Relaxed structures: NaLi2CoF6

In NaLi2CoF6, one Li atom in 8 (6-fold site) was replaced by Zn or Pb. All runs used one cell of 40 atoms, in which the atoms and the lattice relaxed.

NaLi2CoF6 (R3), spin-polarized, relaxed in PBEsol (VASP):
{"group": "R3", "cell": {"a": 5.151, "c": 14.109}, "sites": [["Co", "3a", 0, 0, 0.5105], ["F", "9b", 0.0137, 0.3439, 0.1091], ["F", "9b", 0.0658, 0.7045, 0.2652], ["Li", "3a", 0, 0, 0.2071], ["Li", "3a", 0, 0, 0.7133], ["Na", "3a", 0, 0, 0.9982]]}

NaLi2CoF6 (R3), spin-polarized, relaxed in r2SCAN (VASP):
{"group": "R3", "cell": {"a": 5.135, "c": 13.885}, "sites": [["Co", "3a", 0, 0, 0.5111], ["F", "9b", 0.0124, 0.3393, 0.1096], ["F", "9b", 0.063, 0.7048, 0.2649], ["Li", "3a", 0, 0, 0.2057], ["Li", "3a", 0, 0, 0.7141], ["Na", "3a", 0, 0, 0.9976]]}

NaLi2CoF6 (R3), spin-polarized, relaxed in PBEsol+U (SIESTA):
{"group": "R3", "cell": {"a": 5.186, "c": 14.137}, "sites": [["Co", "3a", 0, 0, 0.4897], ["F", "9b", 0.0064, 0.325, 0.5572], ["F", "9b", 0.0291, 0.6287, 0.0678], ["Li", "3a", 0, 0, 0.2866], ["Li", "3a", 0, 0, 0.7931], ["Na", "3a", 0, 0, 0.0037]]}

Zn substituting for Li (6-fold site) in NaLi2CoF6 (R3), 1 in 8, spin-polarized, relaxed in PBEsol (VASP):
{"group": "R3", "cell": {"a": 10.311, "c": 14.172}, "sites": [["Co", "3a", 0, 0, 0.5145], ["Co", "9b", 0.1627, 0.8266, 0.8459], ["F", "9b", 0.0016, 0.6961, 0.9285], ["F", "9b", 0.0021, 0.8495, 0.4462], ["F", "9b", 0.0046, 0.3262, 0.7759], ["F", "9b", 0.0059, 0.1436, 0.5967], ["F", "9b", 0.0175, 0.2003, 0.9318], ["F", "9b", 0.1641, 0.6709, 0.4367], ["F", "9b", 0.1663, 0.67, 0.7764], ["F", "9b", 0.1799, 0.0432, 0.2714], ["Li", "3a", 0, 0, 0.21], ["Li", "9b", 0.1575, 0.3339, 0.5367], ["Li", "9b", 0.1583, 0.3335, 0.0482], ["Na", "3a", 0, 0, 0.0001], ["Na", "9b", 0.0173, 0.5131, 0.9962], ["Zn", "3a", 0, 0, 0.7111]]}
